Relaxed structures: TiNiCuAl

Biaxial strain was applied to TiNiCuAl in the (001) plane. Positive strain is tensile. The atoms and the rest of the lattice relaxed, so that the only stress is the imposed one.

TiNiCuAl (F-43m), relaxed in optB86b-vdW (VASP):
{"group": "F-43m", "cell": {"a": 5.923}, "sites": [["Al", "4b", 0, 0, 0.5], ["Cu", "4d", 0.25, 0.25, 0.75], ["Ni", "4c", 0.25, 0.25, 0.25], ["Ti", "4a", 0, 0, 0]]}

TiNiCuAl (F-43m), relaxed in SCAN+rVV10 (VASP):
{"group": "F-43m", "cell": {"a": 5.875}, "sites": [["Al", "4b", 0, 0, 0.5], ["Cu", "4d", 0.25, 0.25, 0.75], ["Ni", "4c", 0.25, 0.25, 0.25], ["Ti", "4a", 0, 0, 0]]}

TiNiCuAl (F-43m), relaxed in HSE06 (our DFT code):
{"group": "F-43m", "cell": {"a": 5.918}, "sites": [["Al", "4b", 0, 0, 0.5], ["Cu", "4c", 0.25, 0.25, 0.25], ["Ni", "4d", 0.25, 0.25, 0.75], ["Ti", "4a", 0, 0, 0]]}

TiNiCuAl (F-43m), relaxed in HSE12s (our DFT code):
{"group": "F-43m", "cell": {"a": 5.912}, "sites": [["Al", "4b", 0, 0, 0.5], ["Cu", "4d", 0.25, 0.25, 0.75], ["Ni", "4c", 0.25, 0.25, 0.25], ["Ti", "4a", 0, 0, 0]]}

TiNiCuAl (F-43m), relaxed in vdW-DF-C09 (SIESTA):
{"group": "F-43m", "cell": {"a": 5.9}, "sites": [["Al", "4b", 0, 0, 0.5], ["Cu", "4d", 0.25, 0.25, 0.75], ["Ni", "4c", 0.25, 0.25, 0.25], ["Ti", "4a", 0, 0, 0]]}

TiNiCuAl (F-43m), -1% biaxial strain in the (001) plane, relaxed in r2SCAN (our DFT code):
{"group": "I-4m2", "cell": {"a": 4.136, "c": 5.989}, "sites": [["Al", "2b", 0, 0, 0.5], ["Cu", "2c", 0, 0.5, 0.25], ["Ni", "2d", 0, 0.5, 0.75], ["Ti", "2a", 0, 0, 0]]}

TiNiCuAl (F-43m), -1% biaxial strain in the (001) plane, relaxed in PBEsol (our DFT code):
{"group": "I-4m2", "cell": {"a": 4.122, "c": 5.971}, "sites": [["Al", "2b", 0, 0, 0.5], ["Cu", "2c", 0, 0.5, 0.25], ["Ni", "2d", 0, 0.5, 0.75], ["Ti", "2a", 0, 0, 0]]}

TiNiCuAl (F-43m), -1% biaxial strain in the (001) plane, relaxed in optB86b-vdW (VASP):
{"group": "I-4m2", "cell": {"a": 4.146, "c": 6.007}, "sites": [["Al", "2b", 0, 0, 0.5], ["Cu", "2c", 0, 0.5, 0.25], ["Ni", "2d", 0, 0.5, 0.75], ["Ti", "2a", 0, 0, 0]]}

TiNiCuAl (F-43m), -1% biaxial strain in the (001) plane, relaxed in SCAN+rVV10 (VASP):
{"group": "I-4m2", "cell": {"a": 4.113, "c": 5.959}, "sites": [["Al", "2b", 0, 0, 0.5], ["Cu", "2c", 0, 0.5, 0.25], ["Ni", "2d", 0, 0.5, 0.75], ["Ti", "2a", 0, 0, 0]]}

TiNiCuAl (F-43m), -1% biaxial strain in the (001) plane, relaxed in r2SCAN+rVV10 (our DFT code):
{"group": "I-4m2", "cell": {"a": 4.126, "c": 5.974}, "sites": [["Al", "2b", 0, 0, 0.5], ["Cu", "2c", 0, 0.5, 0.25], ["Ni", "2d", 0, 0.5, 0.75], ["Ti", "2a", 0, 0, 0]]}

TiNiCuAl (F-43m), -1% biaxial strain in the (001) plane, relaxed in HSE06 (our DFT code):
{"group": "I-4m2", "cell": {"a": 4.143, "c": 5.998}, "sites": [["Al", "2b", 0, 0, 0.5], ["Cu", "2c", 0, 0.5, 0.25], ["Ni", "2d", 0, 0.5, 0.75], ["Ti", "2a", 0, 0, 0]]}

TiNiCuAl (F-43m), -1% biaxial strain in the (001) plane, relaxed in HSE12s (our DFT code):
{"group": "I-4m2", "cell": {"a": 4.138, "c": 5.991}, "sites": [["Al", "2b", 0, 0, 0.5], ["Cu", "2c", 0, 0.5, 0.25], ["Ni", "2d", 0, 0.5, 0.75], ["Ti", "2a", 0, 0, 0]]}

TiNiCuAl (F-43m), -1% biaxial strain in the (001) plane, relaxed in vdW-DF-C09 (SIESTA):
{"group": "I-4m2", "cell": {"a": 4.13, "c": 5.987}, "sites": [["Al", "2b", 0, 0, 0.5], ["Cu", "2c", 0, 0.5, 0.25], ["Ni", "2d", 0, 0.5, 0.75], ["Ti", "2a", 0, 0, 0]]}

TiNiCuAl (F-43m), -0.5% biaxial strain in the (001) plane, relaxed in r2SCAN (our DFT code):
{"group": "I-4m2", "cell": {"a": 4.157, "c": 5.948}, "sites": [["Al", "2b", 0, 0, 0.5], ["Cu", "2c", 0, 0.5, 0.25], ["Ni", "2d", 0, 0.5, 0.75], ["Ti", "2a", 0, 0, 0]]}

TiNiCuAl (F-43m), -0.5% biaxial strain in the (001) plane, relaxed in PBEsol (our DFT code):
{"group": "I-4m2", "cell": {"a": 4.142, "c": 5.928}, "sites": [["Al", "2b", 0, 0, 0.5], ["Cu", "2c", 0, 0.5, 0.25], ["Ni", "2d", 0, 0.5, 0.75], ["Ti", "2a", 0, 0, 0]]}

TiNiCuAl (F-43m), -0.5% biaxial strain in the (001) plane, relaxed in optB86b-vdW (VASP):
{"group": "I-4m2", "cell": {"a": 4.167, "c": 5.964}, "sites": [["Al", "2b", 0, 0, 0.5], ["Cu", "2c", 0, 0.5, 0.25], ["Ni", "2d", 0, 0.5, 0.75], ["Ti", "2a", 0, 0, 0]]}

TiNiCuAl (F-43m), -0.5% biaxial strain in the (001) plane, relaxed in SCAN+rVV10 (VASP):
{"group": "I-4m2", "cell": {"a": 4.134, "c": 5.915}, "sites": [["Al", "2b", 0, 0, 0.5], ["Cu", "2c", 0, 0.5, 0.25], ["Ni", "2d", 0, 0.5, 0.75], ["Ti", "2a", 0, 0, 0]]}

TiNiCuAl (F-43m), -0.5% biaxial strain in the (001) plane, relaxed in r2SCAN+rVV10 (our DFT code):
{"group": "I-4m2", "cell": {"a": 4.146, "c": 5.932}, "sites": [["Al", "2b", 0, 0, 0.5], ["Cu", "2c", 0, 0.5, 0.25], ["Ni", "2d", 0, 0.5, 0.75], ["Ti", "2a", 0, 0, 0]]}

TiNiCuAl (F-43m), -0.5% biaxial strain in the (001) plane, relaxed in HSE06 (our DFT code):
{"group": "I-4m2", "cell": {"a": 4.164, "c": 5.957}, "sites": [["Al", "2b", 0, 0, 0.5], ["Cu", "2c", 0, 0.5, 0.25], ["Ni", "2d", 0, 0.5, 0.75], ["Ti", "2a", 0, 0, 0]]}

TiNiCuAl (F-43m), -0.5% biaxial strain in the (001) plane, relaxed in HSE12s (our DFT code):
{"group": "I-4m2", "cell": {"a": 4.159, "c": 5.952}, "sites": [["Al", "2b", 0, 0, 0.5], ["Cu", "2c", 0, 0.5, 0.25], ["Ni", "2d", 0, 0.5, 0.75], ["Ti", "2a", 0, 0, 0]]}

TiNiCuAl (F-43m), -0.5% biaxial strain in the (001) plane, relaxed in vdW-DF-C09 (SIESTA):
{"group": "I-4m2", "cell": {"a": 4.151, "c": 5.94}, "sites": [["Al", "2b", 0, 0, 0.5], ["Cu", "2c", 0, 0.5, 0.25], ["Ni", "2d", 0, 0.5, 0.75], ["Ti", "2a", 0, 0, 0]]}

TiNiCuAl (F-43m), +0.5% biaxial strain in the (001) plane, relaxed in r2SCAN (our DFT code):
{"group": "I-4m2", "cell": {"a": 4.199, "c": 5.871}, "sites": [["Al", "2b", 0, 0, 0.5], ["Cu", "2c", 0, 0.5, 0.25], ["Ni", "2d", 0, 0.5, 0.75], ["Ti", "2a", 0, 0, 0]]}

TiNiCuAl (F-43m), +0.5% biaxial strain in the (001) plane, relaxed in PBEsol (our DFT code):
{"group": "I-4m2", "cell": {"a": 4.184, "c": 5.849}, "sites": [["Al", "2b", 0, 0, 0.5], ["Cu", "2d", 0, 0.5, 0.75], ["Ni", "2c", 0, 0.5, 0.25], ["Ti", "2a", 0, 0, 0]]}

TiNiCuAl (F-43m), +0.5% biaxial strain in the (001) plane, relaxed in optB86b-vdW (VASP):
{"group": "I-4m2", "cell": {"a": 4.209, "c": 5.883}, "sites": [["Al", "2b", 0, 0, 0.5], ["Cu", "2c", 0, 0.5, 0.25], ["Ni", "2d", 0, 0.5, 0.75], ["Ti", "2a", 0, 0, 0]]}

TiNiCuAl (F-43m), +0.5% biaxial strain in the (001) plane, relaxed in SCAN+rVV10 (VASP):
{"group": "I-4m2", "cell": {"a": 4.175, "c": 5.839}, "sites": [["Al", "2b", 0, 0, 0.5], ["Cu", "2c", 0, 0.5, 0.25], ["Ni", "2d", 0, 0.5, 0.75], ["Ti", "2a", 0, 0, 0]]}

TiNiCuAl (F-43m), +0.5% biaxial strain in the (001) plane, relaxed in r2SCAN+rVV10 (our DFT code):
{"group": "I-4m2", "cell": {"a": 4.188, "c": 5.856}, "sites": [["Al", "2b", 0, 0, 0.5], ["Cu", "2c", 0, 0.5, 0.25], ["Ni", "2d", 0, 0.5, 0.75], ["Ti", "2a", 0, 0, 0]]}

TiNiCuAl (F-43m), +0.5% biaxial strain in the (001) plane, relaxed in HSE06 (our DFT code):
{"group": "I-4m2", "cell": {"a": 4.205, "c": 5.88}, "sites": [["Al", "2b", 0, 0, 0.5], ["Cu", "2d", 0, 0.5, 0.75], ["Ni", "2c", 0, 0.5, 0.25], ["Ti", "2a", 0, 0, 0]]}

TiNiCuAl (F-43m), +0.5% biaxial strain in the (001) plane, relaxed in HSE12s (our DFT code):
{"group": "I-4m2", "cell": {"a": 4.201, "c": 5.873}, "sites": [["Al", "2b", 0, 0, 0.5], ["Cu", "2c", 0, 0.5, 0.25], ["Ni", "2d", 0, 0.5, 0.75], ["Ti", "2a", 0, 0, 0]]}

TiNiCuAl (F-43m), +0.5% biaxial strain in the (001) plane, relaxed in vdW-DF-C09 (SIESTA):
{"group": "I-4m2", "cell": {"a": 4.193, "c": 5.859}, "sites": [["Al", "2b", 0, 0, 0.5], ["Cu", "2c", 0, 0.5, 0.25], ["Ni", "2d", 0, 0.5, 0.75], ["Ti", "2a", 0, 0, 0]]}

TiNiCuAl (F-43m), +1% biaxial strain in the (001) plane, relaxed in r2SCAN (our DFT code):
{"group": "I-4m2", "cell": {"a": 4.22, "c": 5.835}, "sites": [["Al", "2b", 0, 0, 0.5], ["Cu", "2d", 0, 0.5, 0.75], ["Ni", "2c", 0, 0.5, 0.25], ["Ti", "2a", 0, 0, 0]]}

TiNiCuAl (F-43m), +1% biaxial strain in the (001) plane, relaxed in PBEsol (our DFT code):
{"group": "I-4m2", "cell": {"a": 4.205, "c": 5.811}, "sites": [["Al", "2b", 0, 0, 0.5], ["Cu", "2d", 0, 0.5, 0.75], ["Ni", "2c", 0, 0.5, 0.25], ["Ti", "2a", 0, 0, 0]]}

TiNiCuAl (F-43m), +1% biaxial strain in the (001) plane, relaxed in optB86b-vdW (VASP):
{"group": "I-4m2", "cell": {"a": 4.23, "c": 5.845}, "sites": [["Al", "2b", 0, 0, 0.5], ["Cu", "2d", 0, 0.5, 0.75], ["Ni", "2c", 0, 0.5, 0.25], ["Ti", "2a", 0, 0, 0]]}

TiNiCuAl (F-43m), +1% biaxial strain in the (001) plane, relaxed in SCAN+rVV10 (VASP):
{"group": "I-4m2", "cell": {"a": 4.196, "c": 5.805}, "sites": [["Al", "2b", 0, 0, 0.5], ["Cu", "2d", 0, 0.5, 0.75], ["Ni", "2c", 0, 0.5, 0.25], ["Ti", "2a", 0, 0, 0]]}

TiNiCuAl (F-43m), +1% biaxial strain in the (001) plane, relaxed in r2SCAN+rVV10 (our DFT code):
{"group": "I-4m2", "cell": {"a": 4.209, "c": 5.82}, "sites": [["Al", "2b", 0, 0, 0.5], ["Cu", "2c", 0, 0.5, 0.25], ["Ni", "2d", 0, 0.5, 0.75], ["Ti", "2a", 0, 0, 0]]}

TiNiCuAl (F-43m), +1% biaxial strain in the (001) plane, relaxed in HSE06 (our DFT code):
{"group": "I-4m2", "cell": {"a": 4.226, "c": 5.844}, "sites": [["Al", "2b", 0, 0, 0.5], ["Cu", "2c", 0, 0.5, 0.25], ["Ni", "2d", 0, 0.5, 0.75], ["Ti", "2a", 0, 0, 0]]}

TiNiCuAl (F-43m), +1% biaxial strain in the (001) plane, relaxed in HSE12s (our DFT code):
{"group": "I-4m2", "cell": {"a": 4.222, "c": 5.838}, "sites": [["Al", "2b", 0, 0, 0.5], ["Cu", "2c", 0, 0.5, 0.25], ["Ni", "2d", 0, 0.5, 0.75], ["Ti", "2a", 0, 0, 0]]}

TiNiCuAl (F-43m), +1% biaxial strain in the (001) plane, relaxed in vdW-DF-C09 (SIESTA):
{"group": "I-4m2", "cell": {"a": 4.214, "c": 5.82}, "sites": [["Al", "2b", 0, 0, 0.5], ["Cu", "2c", 0, 0.5, 0.25], ["Ni", "2d", 0, 0.5, 0.75], ["Ti", "2a", 0, 0, 0]]}

TiNiCuAl (F-43m), +1% biaxial strain in the (001) plane, other dimensions held, relaxed in r2SCAN (our DFT code):
{"group": "I-4m2", "cell": {"a": 4.22, "c": 5.909}, "sites": [["Al", "2b", 0, 0, 0.5], ["Cu", "2d", 0, 0.5, 0.75], ["Ni", "2c", 0, 0.5, 0.25], ["Ti", "2a", 0, 0, 0]]}

TiNiCuAl (F-43m), +1% biaxial strain in the (001) plane, other dimensions held, relaxed in PBEsol (our DFT code):
{"group": "I-4m2", "cell": {"a": 4.205, "c": 5.888}, "sites": [["Al", "2b", 0, 0, 0.5], ["Cu", "2d", 0, 0.5, 0.75], ["Ni", "2c", 0, 0.5, 0.25], ["Ti", "2a", 0, 0, 0]]}

TiNiCuAl (F-43m), +1% biaxial strain in the (001) plane, other dimensions held, relaxed in optB86b-vdW (VASP):
{"group": "I-4m2", "cell": {"a": 4.23, "c": 5.923}, "sites": [["Al", "2b", 0, 0, 0.5], ["Cu", "2d", 0, 0.5, 0.75], ["Ni", "2c", 0, 0.5, 0.25], ["Ti", "2a", 0, 0, 0]]}

TiNiCuAl (F-43m), +1% biaxial strain in the (001) plane, other dimensions held, relaxed in SCAN+rVV10 (VASP):
{"group": "I-4m2", "cell": {"a": 4.196, "c": 5.875}, "sites": [["Al", "2b", 0, 0, 0.5], ["Cu", "2d", 0, 0.5, 0.75], ["Ni", "2c", 0, 0.5, 0.25], ["Ti", "2a", 0, 0, 0]]}

TiNiCuAl (F-43m), +1% biaxial strain in the (001) plane, other dimensions held, relaxed in r2SCAN+rVV10 (our DFT code):
{"group": "I-4m2", "cell": {"a": 4.209, "c": 5.893}, "sites": [["Al", "2b", 0, 0, 0.5], ["Cu", "2c", 0, 0.5, 0.25], ["Ni", "2d", 0, 0.5, 0.75], ["Ti", "2a", 0, 0, 0]]}

TiNiCuAl (F-43m), +1% biaxial strain in the (001) plane, other dimensions held, relaxed in HSE06 (our DFT code):
{"group": "I-4m2", "cell": {"a": 4.226, "c": 5.918}, "sites": [["Al", "2b", 0, 0, 0.5], ["Cu", "2c", 0, 0.5, 0.25], ["Ni", "2d", 0, 0.5, 0.75], ["Ti", "2a", 0, 0, 0]]}

TiNiCuAl (F-43m), +1% biaxial strain in the (001) plane, other dimensions held, relaxed in HSE12s (our DFT code):
{"group": "I-4m2", "cell": {"a": 4.222, "c": 5.912}, "sites": [["Al", "2b", 0, 0, 0.5], ["Cu", "2c", 0, 0.5, 0.25], ["Ni", "2d", 0, 0.5, 0.75], ["Ti", "2a", 0, 0, 0]]}

TiNiCuAl (F-43m), +1% biaxial strain in the (001) plane, other dimensions held, relaxed in vdW-DF-C09 (SIESTA):
{"group": "I-4m2", "cell": {"a": 4.214, "c": 5.9}, "sites": [["Al", "2b", 0, 0, 0.5], ["Cu", "2c", 0, 0.5, 0.25], ["Ni", "2d", 0, 0.5, 0.75], ["Ti", "2a", 0, 0, 0]]}
